RhCo2Ni (P4mm)

The starting structure is a calculated one from the Alexandria database (agm003176459).

How was it computed?
r2SCAN: meta-GGA DFT (our DFT code), gave the structure
HSE06: hybrid DFT (our DFT code), at the r2SCAN geometry
PBEsol: plane-wave DFT (our DFT code), relaxed for itself

Computing times, on virtual CPUs of a shared AMD EPYC server
Method | k-points | One run
r2SCAN (our DFT code) | 15×15×6 | 2.1 min on 1 CPU
r2SCAN (VASP) | 15×15×6 | not given
PBEsol (our DFT code) | 15×15×6 | 67 s on 1 CPU
rMS-RPBEl (VASP) | 15×15×6 | not given
r2SCAN (our DFT code, second run) | 15×15×6 | 84 s on 2 CPUs
HSE06 (our DFT code) | 14×14×6 | 77 s on 12 CPUs
PBEsol+DMFT (w2dynamics) | 14×14×6 | not given
One run is the wall time to compute the 4-atom cell from scratch, at fixed geometry with those k-points, plus any analysis of its bands, orbitals and charges, which differs between methods. DMFT's k-points and times are for primitive cells, which can have fewer atoms, and one run covers its bands and all the iterations of its loop.

r2SCAN tends to overstate a metal's moments. HSE06 tends to make a metal's bands too wide and its moments too large, so a GGA is often nearer to measurement. The density of states is a broadened average over interpolated bands, and can be 20% or more from the value at the Fermi level itself. Bulk RhCo2Ni was computed with parallel spins. At its relaxed geometry under PBEsol, one antiparallel start ends within 15 meV per magnetic atom, so the true order is left open.

Where are the atoms?
data_RhCo2Ni
_symmetry_space_group_name_H-M 'P4mm'
_symmetry_Int_Tables_number 99
_cell_length_a 2.573
_cell_length_b 2.573
_cell_length_c 7.028
_cell_angle_alpha 90
_cell_angle_beta 90
_cell_angle_gamma 90
loop_
_atom_site_label
_atom_site_fract_x
_atom_site_fract_y
_atom_site_fract_z
Co1 0 0 0.9989
Co2 0.5 0.5 0.234
Ni1 0 0 0.4714
Rh1 0.5 0.5 0.7365

What is known of its stability?
At 0 K, PBEsol finds no imaginary vibration at the zone centre.

What does the calculation predict?
Property | r2SCAN | HSE06 | PBEsol
Formation energy (eV/atom) | 0.019 | n/a | 0.059
Spin moment per atom (μB) | 1.37 | 1.47 | 1.13
Volume per atom (Å³) | 11.63 | n/a | 11.33
Bulk modulus (GPa) | n/a | n/a | 241
Density of states at E_F (states/eV per atom) | 0.88 | 0.48 | 1.29

It has no band gap in r2SCAN, and the states at the Fermi level are mainly Co d, Rh d and Ni d. It has none in HSE06 either. Dynamical mean-field theory (PBEsol+DMFT in w2dynamics; U = 7.3 eV and J = 0.88 eV on Co d; U = 8.5 eV and J = 0.93 eV on Ni d; U = 4.5 eV and J = 0.67 eV on Rh d) describes the paramagnet at 600 K. Such results depend on U and J. The paramagnet is a metal whose quasiparticles are damped, so its mass enhancement is rough. It has a mass enhancement of 2.4 and unscreened d moments of up to 1.1 μB.